Relaxed structures: AuZnGa2

In AuZnGa2, every Zn atom was replaced by Ag, Cd or Hg. Each began in the structure of AuZnGa2, and the atoms and the lattice relaxed within its symmetry.

AuAgGa2 (Cmcm), relaxed in PBEsol:
{"group": "Cmcm", "cell": {"a": 3.186, "b": 10.296, "c": 8.263}, "sites": [["Ag", "4c", 0, 0.0315, 0.25], ["Au", "4c", 0, 0.2406, 0.75], ["Ga", "8f", 0, 0.3729, 0.0275]]}

AuAgGa2 (Cmcm), relaxed in HSE06:
{"group": "Cmcm", "cell": {"a": 3.291, "b": 10.297, "c": 8.337}, "sites": [["Ag", "4c", 0, 0.0338, 0.25], ["Au", "4c", 0, 0.2388, 0.75], ["Ga", "8f", 0, 0.3701, 0.0286]]}

AuCdGa2 (Cmcm), relaxed in PBEsol:
{"group": "Cmcm", "cell": {"a": 4.031, "b": 9.42, "c": 7.85}, "sites": [["Au", "4c", 0, 0.2091, 0.75], ["Cd", "4c", 0, 0.0778, 0.25], ["Ga", "8f", 0, 0.365, 0.0417]]}

AuCdGa2 (Cmcm), relaxed in HSE06:
{"group": "Cmcm", "cell": {"a": 4.065, "b": 9.514, "c": 7.935}, "sites": [["Au", "4c", 0, 0.2107, 0.75], ["Cd", "4c", 0, 0.0757, 0.25], ["Ga", "8f", 0, 0.3639, 0.0424]]}

AuHgGa2 (Cmcm), relaxed in PBEsol:
{"group": "Cmcm", "cell": {"a": 3.936, "b": 9.786, "c": 7.941}, "sites": [["Au", "4c", 0, 0.2114, 0.75], ["Ga", "8f", 0, 0.3657, 0.0374], ["Hg", "4c", 0, 0.0711, 0.25]]}

AuHgGa2 (Cmcm), relaxed in HSE06:
{"group": "Cmcm", "cell": {"a": 4.131, "b": 9.616, "c": 7.959}, "sites": [["Au", "4c", 0, 0.2055, 0.75], ["Ga", "8f", 0, 0.3634, 0.0407], ["Hg", "4c", 0, 0.0795, 0.25]]}

AuAgGa2 (Cmcm), held on the lattice of AuZnGa2, relaxed in r2SCAN:
{"group": "Cmcm", "cell": {"a": 3.925, "b": 8.928, "c": 7.936}, "sites": [["Ag", "4c", 0, 0.0759, 0.25], ["Au", "4c", 0, 0.2164, 0.75], ["Ga", "8f", 0, 0.3633, 0.0457]]}

AuAgGa2 (Cmcm), held on the lattice of AuZnGa2, relaxed in PBEsol:
{"group": "Cmcm", "cell": {"a": 3.847, "b": 8.986, "c": 7.936}, "sites": [["Ag", "4c", 0, 0.0659, 0.25], ["Au", "4c", 0, 0.2247, 0.75], ["Ga", "8f", 0, 0.3647, 0.0473]]}

AuAgGa2 (Cmcm), held on the lattice of AuZnGa2, relaxed in HSE06:
{"group": "Cmcm", "cell": {"a": 3.934, "b": 9.022, "c": 7.966}, "sites": [["Ag", "4c", 0, 0.0712, 0.25], ["Au", "4c", 0, 0.2205, 0.75], ["Ga", "8f", 0, 0.3634, 0.0482]]}
